BeSiN2 (P-6m2)

The starting structure is that of BN (P6_3/mmc), with B replaced by equal parts of Be and Si in one ordered arrangement.

How was it computed?
Structure relaxed by rev-vdW-DF2 in the program VASP.

Computing times, on virtual CPUs of a shared server
Method | k-points | One run
rev-vdW-DF2 (VASP) | 16×16×8 | 43 s on 1 CPU
r2SCAN (VASP) | 16×16×8 | 2.1 min on 1 CPU
One run is the wall time to compute the 4-atom cell from scratch, at fixed geometry with those k-points, plus any analysis of its bands, orbitals and charges, which differs between methods.

A machine-learned potential finds that this structure, once disturbed, distorts and gains at least 953 meV per atom. The density of states is a broadened average over interpolated bands, and can be 20% or more from the value at the Fermi level itself.

What does the calculation predict?
Property | rev-vdW-DF2
Formation energy (eV/atom) | −0.288
Volume per atom (Å³) | 9.58
Density of states at E_F (states/eV per atom) | 0.10

It has no band gap in rev-vdW-DF2, and the states at the Fermi level are mainly N p.

Where are the atoms?
The crystal is hexagonal (P-6m2). Its primitive cell in POSCAR format:
BeSiN2
1.0
2.9236 0 0
-1.4618 2.5319 0
0 0 5.1743
Be N Si
1 2 1
Direct
0 0 0
0.6667 0.3333 0
0.3333 0.6667 0.5
0 0 0.5